Relaxed structures: Si4GeC3

In Si4GeC3, one Ge atom in 4 was replaced by B, N or As. All runs used one cell of 32 atoms, in which the atoms and the lattice relaxed.

As substituting for Ge in Si4GeC3 (P-43m), 1 in 4, relaxed in PBE (VASP):
{"group": "I-43m", "cell": {"a": 9.354}, "sites": [["As", "2a", 0, 0, 0], ["C", "24g", 0.0003, 0.2487, 0.2487], ["Ge", "6b", 0, 0, 0.5], ["Si", "8c", 0.1392, 0.1392, 0.1392], ["Si", "24g", 0.1369, 0.1369, 0.6375]]}
